Relaxed structures: Rh2Co3

In Rh2Co3, a fraction x of the Rh atoms was replaced by Pd. Every composition used one cell of 10 atoms with 4 of these sites, and the atoms and the lattice relaxed.

Pd2Co3 (I4/mmm), spin-polarized, relaxed in PBEsol:
{"group": "I4/mmm", "cell": {"a": 2.62, "c": 17.772}, "sites": [["Co", "2a", 0, 0, 0], ["Co", "4e", 0, 0, 0.4115], ["Pd", "4e", 0, 0, 0.1911]]}

Pd2Co3 (I4/mmm), spin-polarized, relaxed in r2SCAN:
{"group": "I4/mmm", "cell": {"a": 2.656, "c": 17.813}, "sites": [["Co", "2a", 0, 0, 0], ["Co", "4e", 0, 0, 0.412], ["Pd", "4e", 0, 0, 0.1906]]}
